Relaxed structures: W4Mn

Films of W4Mn with (100) faces were cut to different thicknesses. Each has the bulk's composition, and bare surfaces. Indices refer to the conventional cell of the ordered crystal (I4/m). On the cubic axes of the simpler crystal in which Mn and W aren't told apart, (100) is of the type {210}. The in-plane lattice was held at the bulk's, and all atoms relaxed.

W4Mn (I4/m), spin-polarized, relaxed in PBEsol:
{"group": "I4/m", "cell": {"a": 6.899, "c": 3.114}, "sites": [["Mn", "2a", 0, 0, 0], ["W", "8h", 0.0994, 0.7035, 0.5]]}

The (100) surface of W4Mn (I4/m), 3.4 Å film, spin-polarized, relaxed in r2SCAN:
5
Lattice="6.9635 0 0 0 3.1505 0 0 0 15.8083" pbc="T T F"
W 5.926 1.575 6.838
W 1.279 0 7.148
Mn 3.482 1.575 7.904
W 5.684 0 8.66
W 1.037 1.575 8.97

The (100) surface of W4Mn (I4/m), 3.4 Å film, spin-polarized, relaxed in PBEsol:
5
Lattice="6.8993 0 0 0 3.1142 0 0 0 15.8083" pbc="T T F"
W 5.835 1.557 6.85
W 1.298 0 7.133
Mn 3.45 1.557 7.904
W 5.601 0 8.675
W 1.064 1.557 8.958

The (100) surface of W4Mn (I4/m), 6.9 Å film, spin-polarized, relaxed in r2SCAN:
10
Lattice="6.9635 0 0 0 3.1505 0 0 0 19.2574" pbc="T T F"
W 6.313 1.575 6.637
W 1.258 0 7.162
Mn 3.429 1.575 7.809
W 5.558 0 8.585
W 0.704 1.575 9.289
W 2.778 0 9.968
W 4.887 1.575 10.673
Mn 0.053 0 11.449
W 2.223 1.575 12.096
W 4.132 0 12.62

The (100) surface of W4Mn (I4/m), 6.9 Å film, spin-polarized, relaxed in PBEsol:
10
Lattice="6.8993 0 0 0 3.1142 0 0 0 19.2574" pbc="T T F"
W 6.379 1.557 6.636
W 1.434 0 7.221
Mn 3.363 1.557 8.086
W 5.449 0 8.495
W 0.666 1.557 9.317
W 2.784 0 9.94
W 4.9 1.557 10.762
Mn 0.086 0 11.171
W 2.016 1.557 12.037
W 3.97 0 12.621

The (100) surface of W4Mn (I4/m), 10.3 Å film, spin-polarized, relaxed in r2SCAN:
15
Lattice="6.9635 0 0 0 3.1505 0 0 0 22.7065" pbc="T T F"
W 6.328 1.575 6.606
W 1.265 0 7.121
Mn 3.433 1.575 7.819
W 5.563 0 8.579
W 0.696 1.575 9.259
W 2.774 0 9.951
W 4.886 1.575 10.664
Mn 0 0 11.353
W 2.077 1.575 12.043
W 4.189 0 12.756
W 6.267 1.575 13.448
W 1.4 0 14.127
Mn 3.531 1.575 14.887
W 5.699 0 15.585
W 0.635 1.575 16.1

The (100) surface of W4Mn (I4/m), 10.3 Å film, spin-polarized, relaxed in PBEsol (doubtful):
15
Lattice="6.8993 0 0 0 3.1142 0 0 0 22.7065" pbc="T T F"
W 6.346 1.557 6.629
W 1.374 0 7.214
Mn 3.38 1.557 8.017
W 5.484 0 8.532
W 0.68 1.557 9.3
W 2.757 0 9.967
W 4.873 1.557 10.66
Mn 0 0 11.353
W 2.026 1.557 12.047
W 4.143 0 12.739
W 6.219 1.557 13.407
W 1.415 0 14.174
Mn 3.52 1.557 14.689
W 5.525 0 15.493
W 0.553 1.557 16.077
